Relaxed structures: Cd3Zn5Te8

In Cd3Zn5Te8, one Te atom in 24 (site 6 of 8) was replaced by Cl or Sb. All runs used one cell of 48 atoms, in which the atoms and the lattice relaxed.

Cd3Zn5Te8 (Cm), relaxed in r2SCAN:
{"group": "Cm", "cell": {"a": 7.673, "b": 4.43, "c": 29.287, "beta": 95.01}, "sites": [["Cd", "2a", 0.0646, 0.5, 0.6938], ["Cd", "2a", 0.1863, 0, 0.5591], ["Cd", "2a", 0.4351, 0, 0.3053], ["Te", "2a", 0.0298, 0, 0.0893], ["Te", "2a", 0.0324, 0.5, 0.5973], ["Te", "2a", 0.1541, 0, 0.4623], ["Te", "2a", 0.1567, 0.5, 0.97], ["Te", "2a", 0.2811, 0.5, 0.3434], ["Te", "2a", 0.2836, 0, 0.8507], ["Te", "2a", 0.4029, 0, 0.2086], ["Te", "2a", 0.4106, 0.5, 0.7317], ["Zn", "2a", 0.06, 0, 0.1801], ["Zn", "2a", 0.1869, 0.5, 0.0607], ["Zn", "2a", 0.3113, 0.5, 0.434], ["Zn", "2a", 0.3138, 0, 0.9414], ["Zn", "2a", 0.4408, 0.5, 0.8223]]}

Cd3Zn5Te8 (Cm), relaxed in PBEsol:
{"group": "Cm", "cell": {"a": 7.607, "b": 4.392, "c": 29.009, "beta": 95.01}, "sites": [["Cd", "2a", 0.0645, 0.5, 0.6936], ["Cd", "2a", 0.1863, 0, 0.5591], ["Cd", "2a", 0.4351, 0, 0.3054], ["Te", "2a", 0.0298, 0, 0.0893], ["Te", "2a", 0.0324, 0.5, 0.5972], ["Te", "2a", 0.1542, 0, 0.4624], ["Te", "2a", 0.1566, 0.5, 0.9699], ["Te", "2a", 0.2811, 0.5, 0.3434], ["Te", "2a", 0.2835, 0, 0.8505], ["Te", "2a", 0.4029, 0, 0.2088], ["Te", "2a", 0.4105, 0.5, 0.7314], ["Zn", "2a", 0.0601, 0, 0.1804], ["Zn", "2a", 0.187, 0.5, 0.0609], ["Zn", "2a", 0.3114, 0.5, 0.4342], ["Zn", "2a", 0.3138, 0, 0.9414], ["Zn", "2a", 0.4407, 0.5, 0.8222]]}

Cd3Zn5Te8 (started in Cm), relaxed in HSE06:
{"group": "R3m", "cell": {"a": 4.449, "c": 87.724}, "sites": [["Cd", "3a", 0, 0, 0.4355], ["Cd", "3a", 0, 0, 0.5647], ["Cd", "3a", 0, 0, 0.8135], ["Te", "3a", 0, 0, 0.0898], ["Te", "3a", 0, 0, 0.2189], ["Te", "3a", 0, 0, 0.3434], ["Te", "3a", 0, 0, 0.4677], ["Te", "3a", 0, 0, 0.5969], ["Te", "3a", 0, 0, 0.7166], ["Te", "3a", 0, 0, 0.8458], ["Te", "3a", 0, 0, 0.9702], ["Zn", "3a", 0, 0, 0.0595], ["Zn", "3a", 0, 0, 0.1886], ["Zn", "3a", 0, 0, 0.313], ["Zn", "3a", 0, 0, 0.6863], ["Zn", "3a", 0, 0, 0.9398]]}

Cl substituting for Te (site 6 of 8) in Cd3Zn5Te8 (Cm), 1 in 24, relaxed in r2SCAN:
48
Lattice="6.6391 -3.8331 0.0021 -0.001 7.6644 -0.0011 -2.2061 1.2737 29.1506" pbc="T T T"
Zn 4.427 -2.555 1.755
Zn 2.213 1.276 1.754
Zn 0 5.109 1.753
Te 0 0 2.578
Te 4.426 -0.001 2.579
Te 2.213 3.832 2.577
Zn 0 0 5.235
Zn 4.426 -0.001 5.236
Zn 2.213 3.832 5.233
Te 2.213 -1.278 6.065
Te -0.001 2.555 6.064
Te 4.426 2.554 6.065
Cd 0.002 2.556 8.885
Cd 4.429 2.552 8.886
Cd 2.212 6.384 8.885
Te 4.427 -2.556 10.008
Te 2.214 1.276 10.007
Te 0 5.109 10.01
Zn 4.428 -2.556 12.646
Zn 2.214 1.276 12.645
Zn 0.001 5.109 12.654
Te 0.001 0.004 13.482
Te 4.423 -0.004 13.483
Te 2.217 3.829 13.481
Cd 0.002 0.024 16.292
Cd 4.406 -0.014 16.293
Cd 2.236 3.818 16.291
Te 4.454 2.538 17.442
Te 0.001 2.586 17.443
Te 2.186 6.37 17.443
Cd 4.499 2.512 20.244
Cd 0.004 2.612 20.245
Cd 2.165 6.354 20.245
Te 2.221 1.277 21.339
Te 4.429 5.102 21.339
Cl 0.011 5.103 21.491
Zn 4.433 -2.559 24.002
Zn 2.219 1.273 24.001
Zn 0.008 5.105 24.082
Te 0.006 -0.002 24.765
Te 4.431 -0.005 24.766
Te 2.221 3.827 24.766
Zn 4.438 -0.003 27.439
Zn 2.216 3.83 27.439
Zn 0.007 7.655 27.437
Te 2.222 -1.281 28.246
Te 0.007 2.549 28.245
Te 4.431 2.551 28.246

Cl substituting for Te (site 6 of 8) in Cd3Zn5Te8 (Cm), 1 in 24, relaxed in PBEsol:
48
Lattice="6.5833 -3.8009 0.0022 -0.0016 7.5991 -0.0011 -2.187 1.2627 28.8645" pbc="T T T"
Zn 4.39 -2.534 1.743
Zn 2.194 1.265 1.741
Zn -0.001 5.066 1.74
Te 0 0 2.556
Te 4.388 -0.001 2.557
Te 2.194 3.799 2.553
Zn 0.001 0 5.192
Zn 4.389 -0.002 5.193
Zn 2.195 3.798 5.19
Te 2.195 -1.267 6.012
Te 0 2.533 6.011
Te 4.389 2.532 6.012
Cd 0.003 2.534 8.802
Cd 4.394 2.529 8.803
Cd 2.194 6.329 8.802
Te 4.391 -2.536 9.91
Te 2.197 1.265 9.909
Te 0.001 5.065 9.915
Zn 4.392 -2.536 12.528
Zn 2.197 1.264 12.527
Zn 0.002 5.064 12.54
Te 0.002 0.004 13.353
Te 4.386 -0.005 13.354
Te 2.201 3.795 13.352
Cd 0.004 0.026 16.135
Cd 4.368 -0.017 16.136
Cd 2.221 3.783 16.134
Te 4.421 2.513 17.267
Te 0.002 2.566 17.268
Te 2.166 6.313 17.268
Cd 4.454 2.494 20.041
Cd 0.003 2.584 20.042
Cd 2.151 6.303 20.042
Te 2.201 1.267 21.128
Te 4.39 5.058 21.128
Cl 0.009 5.06 21.234
Zn 4.395 -2.537 23.769
Zn 2.199 1.263 23.768
Zn 0.006 5.062 23.811
Te 0.005 -0.003 24.516
Te 4.393 -0.004 24.517
Te 2.2 3.795 24.518
Zn 4.402 -0.002 27.17
Zn 2.195 3.798 27.169
Zn 0.006 7.588 27.168
Te 2.204 -1.269 27.968
Te 0.006 2.526 27.966
Te 4.392 2.53 27.967

Cl substituting for Te (site 6 of 8) in Cd3Zn5Te8 (Cm), 1 in 24, relaxed in HSE06:
48
Lattice="6.6689 -3.8503 0.0012 -0.0007 7.6994 -0.0006 -2.2191 1.2812 29.2937" pbc="T T T"
Zn 4.447 -2.567 1.779
Zn 2.223 1.282 1.779
Zn 0 5.133 1.778
Te 0 0 2.609
Te 4.446 -0.001 2.61
Te 2.223 3.849 2.607
Zn 0 0 5.28
Zn 4.446 0 5.28
Zn 2.223 3.85 5.278
Te 2.223 -1.284 6.115
Te 0 2.567 6.114
Te 4.445 2.566 6.115
Cd 0 2.568 8.944
Cd 4.447 2.565 8.944
Cd 2.221 6.415 8.944
Te 4.446 -2.567 10.042
Te 2.222 1.283 10.042
Te -0.001 5.133 10.048
Zn 4.446 -2.567 12.7
Zn 2.223 1.283 12.7
Zn 0 5.133 12.709
Te 0 0.004 13.545
Te 4.442 -0.002 13.546
Te 2.225 3.848 13.546
Cd 0 0.026 16.372
Cd 4.423 -0.013 16.373
Cd 2.246 3.836 16.373
Te 4.475 2.549 17.508
Te 0 2.6 17.507
Te 2.193 6.399 17.507
Cd 4.505 2.531 20.328
Cd 0.005 2.622 20.326
Cd 2.177 6.384 20.326
Te 4.451 -2.569 21.415
Te 2.227 1.28 21.414
Cl 0.007 5.129 21.606
Zn 4.451 -2.569 24.082
Zn 2.227 1.28 24.081
Zn 0.005 5.13 24.169
Te 0.005 -0.002 24.891
Te 4.449 -0.004 24.891
Te 2.229 3.846 24.891
Zn 4.455 -0.001 27.576
Zn 2.224 3.849 27.575
Zn 0.004 7.692 27.574
Te 2.23 -1.285 28.399
Te 0.005 2.561 28.398
Te 4.448 2.565 28.399

Sb substituting for Te (site 6 of 8) in Cd3Zn5Te8 (Cm), 1 in 24, spin-polarized, relaxed in r2SCAN:
48
Lattice="6.6274 -3.8263 -0.0002 0.0015 7.6552 0.0001 -2.2099 1.2759 29.265" pbc="T T T"
Zn 2.209 1.278 1.782
Zn 0.001 5.103 1.781
Zn 4.418 5.104 1.782
Te 0 0 2.619
Te 4.418 0.001 2.619
Te 2.21 3.828 2.623
Zn 0 0 5.266
Zn 4.419 0.001 5.266
Zn 2.21 3.828 5.27
Te 2.21 -1.275 6.106
Te 0 2.551 6.106
Te 4.42 2.552 6.106
Cd 2.211 -1.274 8.926
Cd 0 2.55 8.926
Cd 4.418 2.553 8.926
Te 4.419 -2.552 10.048
Te 2.21 1.276 10.048
Te 0.002 5.103 10.042
Zn 4.419 -2.552 12.691
Zn 2.211 1.276 12.691
Zn 0.002 5.103 12.683
Te 4.422 0.001 13.52
Te 2.21 3.828 13.522
Te 0.003 7.652 13.52
Cd 4.438 0.008 16.342
Cd 2.192 3.839 16.345
Cd 0.005 7.635 16.342
Te 2.226 -1.267 17.475
Te 0.002 2.533 17.475
Te 4.407 2.56 17.47
Cd 4.481 2.517 20.286
Cd -0.006 2.624 20.295
Cd 2.145 6.349 20.295
Te 2.212 1.281 21.409
Te 4.416 5.1 21.409
Sb 0.001 5.103 21.465
Zn -0.002 5.105 24.046
Zn 2.208 1.278 24.075
Zn 4.417 5.105 24.075
Te -0.001 0.007 24.916
Te 4.412 -0.001 24.916
Te 2.212 3.827 24.916
Zn -0.002 0.01 27.56
Zn 4.409 -0.003 27.56
Zn 2.215 3.825 27.561
Te -0.001 2.558 28.401
Te 4.422 2.551 28.4
Te 2.204 6.378 28.401

Sb substituting for Te (site 6 of 8) in Cd3Zn5Te8 (Cm), 1 in 24, spin-polarized, relaxed in PBEsol:
48
Lattice="6.5716 -3.7941 0 0.0008 7.5896 0 -2.1906 1.2648 28.9798" pbc="T T T"
Zn 2.191 1.267 1.767
Zn 0.002 5.059 1.767
Zn 4.38 5.059 1.767
Te 0 0 2.594
Te 4.382 0 2.594
Te 2.191 3.795 2.599
Zn 0 0 5.223
Zn 4.382 0 5.223
Zn 2.191 3.795 5.227
Te 2.192 -1.264 6.051
Te 0.001 2.529 6.051
Te 4.383 2.53 6.051
Cd 2.193 -1.263 8.843
Cd 0 2.527 8.843
Cd 4.381 2.531 8.843
Te 0.002 5.059 9.945
Te 4.381 -2.53 9.952
Te 2.191 1.265 9.952
Zn 4.382 -2.53 12.575
Zn 2.192 1.265 12.575
Zn 0.001 5.059 12.566
Te 4.385 0.001 13.392
Te 2.19 3.796 13.393
Te 0.002 7.586 13.392
Cd 4.401 0.011 16.186
Cd 2.171 3.806 16.187
Cd 0.002 7.567 16.186
Te 2.208 -1.255 17.303
Te 0.001 2.51 17.303
Te 4.366 2.539 17.302
Cd 4.44 2.497 20.091
Cd -0.002 2.598 20.093
Cd 2.131 6.293 20.093
Te 2.191 1.267 21.189
Sb 0 5.06 21.247
Te 4.38 5.059 21.189
Zn 4.38 -2.529 23.831
Zn 2.19 1.266 23.831
Zn -0.001 5.061 23.812
Te -0.001 0.005 24.665
Te 4.376 -0.001 24.665
Te 2.194 3.794 24.665
Zn -0.001 0.01 27.29
Zn 4.372 -0.004 27.29
Zn 2.198 3.791 27.29
Te 0 2.537 28.12
Te 4.387 2.527 28.12
Te 2.185 6.322 28.12
